Relaxed structures: Hf2ZrTiO8

In Hf2ZrTiO8, every Ti atom was replaced by Si, Ge or Nb. Each began in the structure of Hf2ZrTiO8, and the atoms and the lattice relaxed within its symmetry.

Hf2ZrTiO8 (P2), relaxed in r2SCAN (VASP):
{"group": "P2", "cell": {"a": 5.564, "b": 5.57, "c": 5.869, "beta": 118.16}, "sites": [["Hf", "1a", 0, 0.0036, 0], ["Hf", "1d", 0.5, 0.7513, 0.5], ["O", "2e", 0.1945, 0.2481, 0.891], ["O", "2e", 0.2014, 0.0079, 0.4142], ["O", "2e", 0.285, 0.4927, 0.582], ["O", "2e", 0.2981, 0.7515, 0.0983], ["Ti", "1b", 0, 0.25, 0.5], ["Zr", "1c", 0.5, 0.4947, 0]]}

Hf2ZrSiO8 (P2), relaxed in r2SCAN (VASP):
{"group": "P2", "cell": {"a": 5.442, "b": 5.47, "c": 5.715, "beta": 118.1}, "sites": [["Hf", "1a", 0, 0.008, 0], ["Hf", "1d", 0.5, 0.7513, 0.5], ["O", "2e", 0.1794, 0.2484, 0.8611], ["O", "2e", 0.2024, 0.0184, 0.4329], ["O", "2e", 0.2672, 0.4821, 0.5632], ["O", "2e", 0.2972, 0.7518, 0.0957], ["Si", "1b", 0, 0.2501, 0.5], ["Zr", "1c", 0.5, 0.489, 0]]}

Hf2ZrNbO8 (P2), relaxed in PBE (VASP):
{"group": "P2", "cell": {"a": 5.682, "b": 5.679, "c": 5.949, "beta": 118.46}, "sites": [["Hf", "1a", 0, 0.9993, 0], ["Hf", "1d", 0.5, 0.751, 0.5], ["Nb", "1b", 0, 0.2503, 0.5], ["O", "2e", 0.1979, 0.2487, 0.8983], ["O", "2e", 0.2028, 0.0025, 0.4098], ["O", "2e", 0.2918, 0.4968, 0.5869], ["O", "2e", 0.297, 0.7518, 0.0954], ["Zr", "1c", 0.5, 0.4997, 0]]}

Hf2ZrSiO8 (P2), held on the lattice of Hf2ZrTiO8, relaxed in r2SCAN (VASP):
{"group": "P2", "cell": {"a": 5.564, "b": 5.57, "c": 5.869, "beta": 118.15}, "sites": [["Hf", "1a", 0, 0.008, 0], ["Hf", "1d", 0.5, 0.751, 0.5], ["O", "2e", 0.1788, 0.2485, 0.8599], ["O", "2e", 0.1993, 0.0174, 0.4263], ["O", "2e", 0.2713, 0.4822, 0.5706], ["O", "2e", 0.2995, 0.7524, 0.1013], ["Si", "1b", 0, 0.2494, 0.5], ["Zr", "1c", 0.5, 0.4905, 0]]}
